Relaxed structures: GeSi6C

In GeSi6C, one Ge atom in 4 was replaced by P or Ga. All runs used one cell of 32 atoms, in which the atoms and the lattice relaxed.

GeSi6C (R3m), relaxed in HSE06:
{"group": "R3m", "cell": {"a": 3.702, "c": 36.484}, "sites": [["C", "3a", 0, 0, 0.122], ["Ge", "3a", 0, 0, 0.8054], ["Si", "3a", 0, 0, 0.07], ["Si", "3a", 0, 0, 0.3153], ["Si", "3a", 0, 0, 0.3795], ["Si", "3a", 0, 0, 0.561], ["Si", "3a", 0, 0, 0.6254], ["Si", "3a", 0, 0, 0.8713]]}

GeSi6C (R3m), relaxed in HISS:
{"group": "R3m", "cell": {"a": 3.685, "c": 36.34}, "sites": [["C", "3a", 0, 0, 0.1221], ["Ge", "3a", 0, 0, 0.8054], ["Si", "3a", 0, 0, 0.07], ["Si", "3a", 0, 0, 0.3153], ["Si", "3a", 0, 0, 0.3796], ["Si", "3a", 0, 0, 0.561], ["Si", "3a", 0, 0, 0.6254], ["Si", "3a", 0, 0, 0.8712]]}

P substituting for Ge in GeSi6C (R3m), 1 in 4, relaxed in r2SCAN:
{"group": "R3m", "cell": {"a": 7.454, "c": 36.118}, "sites": [["C", "3a", 0, 0, 0.1217], ["C", "9b", 0.1862, 0.3723, 0.4565], ["Ge", "9b", 0.0174, 0.5087, 0.8053], ["P", "3a", 0, 0, 0.8046], ["Si", "3a", 0, 0, 0.0691], ["Si", "3a", 0, 0, 0.3171], ["Si", "3a", 0, 0, 0.384], ["Si", "3a", 0, 0, 0.5596], ["Si", "3a", 0, 0, 0.6247], ["Si", "3a", 0, 0, 0.8692], ["Si", "9b", 0.0004, 0.5002, 0.3145], ["Si", "9b", 0.0006, 0.5003, 0.5604], ["Si", "9b", 0.0019, 0.5009, 0.8712], ["Si", "9b", 0.1668, 0.3335, 0.7123], ["Si", "9b", 0.1671, 0.3342, 0.959], ["Si", "9b", 0.1714, 0.3429, 0.4041]]}

P substituting for Ge in GeSi6C (R3m), 1 in 4, relaxed in PBEsol:
{"group": "R3m", "cell": {"a": 7.427, "c": 36.074}, "sites": [["C", "3a", 0, 0, 0.1218], ["C", "9b", 0.1877, 0.3754, 0.4569], ["Ge", "9b", 0.0169, 0.5084, 0.8047], ["P", "3a", 0, 0, 0.8048], ["Si", "3a", 0, 0, 0.0692], ["Si", "3a", 0, 0, 0.3179], ["Si", "3a", 0, 0, 0.3847], ["Si", "3a", 0, 0, 0.5594], ["Si", "3a", 0, 0, 0.6243], ["Si", "3a", 0, 0, 0.8692], ["Si", "9b", 0.0002, 0.5001, 0.5603], ["Si", "9b", 0.0004, 0.5002, 0.3145], ["Si", "9b", 0.002, 0.501, 0.8707], ["Si", "9b", 0.1667, 0.3334, 0.7122], ["Si", "9b", 0.1677, 0.3353, 0.9589], ["Si", "9b", 0.1719, 0.3439, 0.4046]]}

P substituting for Ge in GeSi6C (R3m), 1 in 4, relaxed in HSE06:
{"group": "R3m", "cell": {"a": 7.434, "c": 36.093}, "sites": [["C", "3a", 0, 0, 0.1218], ["C", "9b", 0.1845, 0.369, 0.4567], ["Ge", "9b", 0.0162, 0.5081, 0.805], ["P", "3a", 0, 0, 0.8045], ["Si", "3a", 0, 0, 0.0692], ["Si", "3a", 0, 0, 0.3171], ["Si", "3a", 0, 0, 0.3839], ["Si", "3a", 0, 0, 0.5597], ["Si", "3a", 0, 0, 0.6247], ["Si", "3a", 0, 0, 0.869], ["Si", "9b", 0.0004, 0.5002, 0.3146], ["Si", "9b", 0.0007, 0.5004, 0.5603], ["Si", "9b", 0.0017, 0.5009, 0.8711], ["Si", "9b", 0.1667, 0.3334, 0.7125], ["Si", "9b", 0.167, 0.3341, 0.9589], ["Si", "9b", 0.1712, 0.3423, 0.4042]]}

P substituting for Ge in GeSi6C (R3m), 1 in 4, relaxed in HISS:
{"group": "R3m", "cell": {"a": 7.404, "c": 35.954}, "sites": [["C", "3a", 0, 0, 0.8781], ["C", "9b", 0.0346, 0.5173, 0.8767], ["Ge", "9b", 0.1749, 0.3498, 0.5282], ["P", "3a", 0, 0, 0.1955], ["Si", "3a", 0, 0, 0.1311], ["Si", "3a", 0, 0, 0.3753], ["Si", "3a", 0, 0, 0.4403], ["Si", "3a", 0, 0, 0.6163], ["Si", "3a", 0, 0, 0.6831], ["Si", "3a", 0, 0, 0.9306], ["Si", "9b", 0.0005, 0.5003, 0.3745], ["Si", "9b", 0.0085, 0.5042, 0.9291], ["Si", "9b", 0.1667, 0.3333, 0.9541], ["Si", "9b", 0.1669, 0.3338, 0.0187], ["Si", "9b", 0.1671, 0.3341, 0.7731], ["Si", "9b", 0.1675, 0.335, 0.4623]]}

Ga substituting for Ge in GeSi6C (R3m), 1 in 4, relaxed in r2SCAN:
{"group": "R3m", "cell": {"a": 7.392, "c": 36.709}, "sites": [["C", "3a", 0, 0, 0.1222], ["C", "9b", 0.008, 0.504, 0.122], ["Ga", "3a", 0, 0, 0.8049], ["Ge", "9b", 0.1708, 0.3415, 0.1387], ["Si", "3a", 0, 0, 0.0709], ["Si", "3a", 0, 0, 0.3148], ["Si", "3a", 0, 0, 0.378], ["Si", "3a", 0, 0, 0.5612], ["Si", "3a", 0, 0, 0.6253], ["Si", "3a", 0, 0, 0.8703], ["Si", "9b", 0.0002, 0.5001, 0.625], ["Si", "9b", 0.0005, 0.5002, 0.8712], ["Si", "9b", 0.0007, 0.5003, 0.3795], ["Si", "9b", 0.0027, 0.5014, 0.5611], ["Si", "9b", 0.0033, 0.5016, 0.071], ["Si", "9b", 0.1668, 0.3336, 0.649]]}

Ga substituting for Ge in GeSi6C (R3m), 1 in 4, relaxed in PBEsol:
{"group": "R3m", "cell": {"a": 7.36, "c": 36.734}, "sites": [["C", "3a", 0, 0, 0.1225], ["C", "9b", 0.0078, 0.5039, 0.1222], ["Ga", "3a", 0, 0, 0.8043], ["Ge", "9b", 0.1704, 0.3408, 0.1385], ["Si", "3a", 0, 0, 0.0712], ["Si", "3a", 0, 0, 0.3149], ["Si", "3a", 0, 0, 0.3779], ["Si", "3a", 0, 0, 0.5612], ["Si", "3a", 0, 0, 0.6252], ["Si", "3a", 0, 0, 0.8696], ["Si", "9b", 0.0005, 0.5003, 0.6249], ["Si", "9b", 0.0009, 0.5004, 0.3796], ["Si", "9b", 0.0009, 0.5004, 0.871], ["Si", "9b", 0.0036, 0.5018, 0.5611], ["Si", "9b", 0.0036, 0.5018, 0.0712], ["Si", "9b", 0.1667, 0.3335, 0.6492]]}

Ga substituting for Ge in GeSi6C (R3m), 1 in 4, relaxed in HSE06:
{"group": "R3m", "cell": {"a": 7.373, "c": 36.714}, "sites": [["C", "3a", 0, 0, 0.8777], ["C", "9b", 0.1712, 0.3424, 0.2113], ["Ga", "3a", 0, 0, 0.1954], ["Ge", "9b", 0.0082, 0.5041, 0.1948], ["Si", "3a", 0, 0, 0.1298], ["Si", "3a", 0, 0, 0.3747], ["Si", "3a", 0, 0, 0.4387], ["Si", "3a", 0, 0, 0.6221], ["Si", "3a", 0, 0, 0.6852], ["Si", "3a", 0, 0, 0.9289], ["Si", "9b", 0.0002, 0.5001, 0.6843], ["Si", "9b", 0.1668, 0.3336, 0.7084], ["Si", "9b", 0.1669, 0.3339, 0.4622], ["Si", "9b", 0.167, 0.334, 0.9538], ["Si", "9b", 0.1681, 0.3361, 0.7722], ["Si", "9b", 0.1684, 0.3368, 0.2621]]}

Ga substituting for Ge in GeSi6C (R3m), 1 in 4, relaxed in HISS:
{"group": "R3m", "cell": {"a": 7.343, "c": 36.566}, "sites": [["C", "3a", 0, 0, 0.8776], ["C", "9b", 0.1714, 0.3428, 0.2113], ["Ga", "3a", 0, 0, 0.1952], ["Ge", "9b", 0.0083, 0.5041, 0.1948], ["Si", "3a", 0, 0, 0.1298], ["Si", "3a", 0, 0, 0.3748], ["Si", "3a", 0, 0, 0.4388], ["Si", "3a", 0, 0, 0.6221], ["Si", "3a", 0, 0, 0.6852], ["Si", "3a", 0, 0, 0.9288], ["Si", "9b", 0.0002, 0.5001, 0.6843], ["Si", "9b", 0.1668, 0.3336, 0.7084], ["Si", "9b", 0.1669, 0.3338, 0.4624], ["Si", "9b", 0.1669, 0.3339, 0.9538], ["Si", "9b", 0.1679, 0.3359, 0.7723], ["Si", "9b", 0.1683, 0.3367, 0.2621]]}
